Crystal record: WSeO6 (Pmm2)

WSeO6 was built from WMoO6 (Pmm2; itself made from WO3 by substitution) by replacing Mo by Se.

We optimised the atoms and lattice with plane-wave PBEsol in VASP, keeping the symmetry. We then ran r2SCAN (VASP) on the result.

Computing times, on virtual CPUs of a shared server
Method | k-points | One run
PBEsol (VASP) | 10×5×10 | 2.3 min on 1 CPU
r2SCAN (VASP) | 10×5×10 | 3.4 min on 2 CPUs
One run is the wall time to compute the 8-atom cell from scratch, at fixed geometry with those k-points, plus any analysis of its bands, orbitals and charges, which differs between methods.

A machine-learned potential finds that this structure, once disturbed, distorts and gains at least 92 meV per atom. The density of states is a broadened average over interpolated bands, and can be 20% or more from the value at the Fermi level itself.

Orthorhombic, Pmm2 (No. 25), with a = 3.700 Å, b = 7.324 Å, c = 3.957 Å
O 1c (1/2, 0, 0.944), 1d (1/2, 1/2, 0.016), 1b (0, 1/2, 0.499), 1a (0, 0, 0.495), 2g (0, 0.244, 0.009)
Se 1a (0, 0, 0.082)
W 1b (0, 1/2, 0.945)

Formation energy (eV/atom): PBEsol gives −1.120
Volume per atom (Å³): PBEsol gives 13.40
Density of states at E_F (states/eV per atom): PBEsol gives 0.38, r2SCAN gives 0.31

It has no band gap in PBEsol, and the states at the Fermi level are mainly O p. The machine-learned potential PET-MAD-S 1.6 has no result, as it relaxes the crystal to another structure.